Relaxed structures: WMo5Al2

One point defect at a time was put into WMo5Al2: Mo-on-Al antisite; Mo vacancy (site 1 of 2); W vacancy. The perfect cell has 32 atoms. Its lattice was held, and the atoms relaxed.

WMo5Al2 (P-4m2), relaxed in r2SCAN+SOC:
{"group": "P-4m2", "cell": {"a": 4.94, "c": 4.974}, "sites": [["Al", "2g", 0, 0.5, 0.7483], ["Mo", "1d", 0, 0, 0.5], ["Mo", "4k", 0.2497, 0.5, 0.2484], ["W", "1a", 0, 0, 0]]}

A neutral Mo-on-Al antisite in WMo5Al2 (P-4m2), 32-atom cell, relaxed in r2SCAN:
{"group": "Imm2", "cell": {"a": 9.88, "b": 9.88, "c": 9.945}, "sites": [["Al", "2a", 0, 0, 0.1257], ["Al", "2b", 0, 0.5, 0.126], ["Al", "2b", 0, 0.5, 0.626], ["Al", "8e", 0.2499, 0.25, 0.8741], ["Mo", "2a", 0, 0, 0.6255], ["Mo", "4c", 0.125, 0, 0.8771], ["Mo", "4c", 0.1251, 0, 0.374], ["Mo", "4c", 0.1253, 0.5, 0.8779], ["Mo", "4c", 0.1253, 0.5, 0.3739], ["Mo", "4d", 0, 0.2479, 0.2506], ["Mo", "4d", 0, 0.2516, 0.75], ["Mo", "8e", 0.2479, 0.3744, 0.6241], ["Mo", "8e", 0.2486, 0.3748, 0.1243], ["W", "4d", 0, 0.2481, 0.9996], ["W", "4d", 0, 0.2514, 0.5001]]}

A neutral Mo-on-Al antisite in WMo5Al2 (P-4m2), 32-atom cell, relaxed in PBEsol:
{"group": "Imm2", "cell": {"a": 9.831, "b": 9.831, "c": 9.894}, "sites": [["Al", "2a", 0, 0, 0.1259], ["Al", "2b", 0, 0.5, 0.1261], ["Al", "2b", 0, 0.5, 0.6262], ["Al", "8e", 0.2499, 0.2501, 0.874], ["Mo", "2a", 0, 0, 0.6256], ["Mo", "4c", 0.125, 0, 0.8768], ["Mo", "4c", 0.1252, 0, 0.3743], ["Mo", "4c", 0.1252, 0.5, 0.8778], ["Mo", "4c", 0.1252, 0.5, 0.3739], ["Mo", "4d", 0, 0.248, 0.2505], ["Mo", "4d", 0, 0.2513, 0.7501], ["Mo", "8e", 0.248, 0.3746, 0.6241], ["Mo", "8e", 0.2488, 0.3748, 0.1243], ["W", "4d", 0, 0.2481, 0.9997], ["W", "4d", 0, 0.2511, 0.5001]]}

A neutral Mo vacancy (site 1 of 2) in WMo5Al2 (P-4m2), 32-atom cell, relaxed in r2SCAN:
{"group": "I-4m2", "cell": {"a": 9.88, "c": 9.945}, "sites": [["Al", "8i", 0, 0.2453, 0.3801], ["Al", "8i", 0, 0.2482, 0.878], ["Mo", "2a", 0, 0, 0], ["Mo", "4f", 0, 0.5, 0.0006], ["Mo", "16j", 0.1242, 0.2525, 0.6298], ["Mo", "16j", 0.1248, 0.2512, 0.1268], ["W", "2c", 0, 0.5, 0.25], ["W", "2d", 0, 0.5, 0.75], ["W", "4e", 0, 0, 0.2577]]}

A neutral Mo vacancy (site 1 of 2) in WMo5Al2 (P-4m2), 32-atom cell, relaxed in PBEsol:
{"group": "I-4m2", "cell": {"a": 9.831, "c": 9.894}, "sites": [["Al", "8i", 0, 0.2445, 0.3808], ["Al", "8i", 0, 0.2482, 0.8782], ["Mo", "2a", 0, 0, 0], ["Mo", "4f", 0, 0.5, 0.0007], ["Mo", "16j", 0.1244, 0.2526, 0.6297], ["Mo", "16j", 0.1249, 0.2512, 0.127], ["W", "2c", 0, 0.5, 0.25], ["W", "2d", 0, 0.5, 0.75], ["W", "4e", 0, 0, 0.2575]]}

A neutral W vacancy in WMo5Al2 (P-4m2), 32-atom cell, relaxed in r2SCAN:
{"group": "I-4m2", "cell": {"a": 9.88, "c": 9.945}, "sites": [["Al", "8i", 0, 0.2453, 0.1213], ["Al", "8i", 0, 0.2477, 0.6236], ["Mo", "2c", 0, 0.5, 0.25], ["Mo", "2d", 0, 0.5, 0.75], ["Mo", "4e", 0, 0, 0.2411], ["Mo", "16j", 0.1244, 0.2538, 0.8713], ["Mo", "16j", 0.1249, 0.2515, 0.3747], ["W", "2b", 0, 0, 0.5], ["W", "4f", 0, 0.5, 0.0006]]}

A neutral W vacancy in WMo5Al2 (P-4m2), 32-atom cell, relaxed in PBEsol:
{"group": "I-4m2", "cell": {"a": 9.831, "c": 9.894}, "sites": [["Al", "8i", 0, 0.2441, 0.1208], ["Al", "8i", 0, 0.2478, 0.6236], ["Mo", "2c", 0, 0.5, 0.25], ["Mo", "2d", 0, 0.5, 0.75], ["Mo", "4e", 0, 0, 0.2416], ["Mo", "16j", 0.1245, 0.2538, 0.8714], ["Mo", "16j", 0.125, 0.2515, 0.3744], ["W", "2b", 0, 0, 0.5], ["W", "4f", 0, 0.5, 0.0007]]}

A neutral W vacancy in WMo5Al2 (P-4m2), 32-atom cell, relaxed in r2SCAN+SOC:
{"group": "I-4m2", "cell": {"a": 9.88, "c": 9.948}, "sites": [["Al", "8i", 0, 0.2454, 0.1213], ["Al", "8i", 0, 0.2477, 0.6236], ["Mo", "2c", 0, 0.5, 0.25], ["Mo", "2d", 0, 0.5, 0.75], ["Mo", "4e", 0, 0, 0.241], ["Mo", "16j", 0.1244, 0.2538, 0.8714], ["Mo", "16j", 0.1249, 0.2514, 0.3747], ["W", "2b", 0, 0, 0.5], ["W", "4f", 0, 0.5, 0.0006]]}
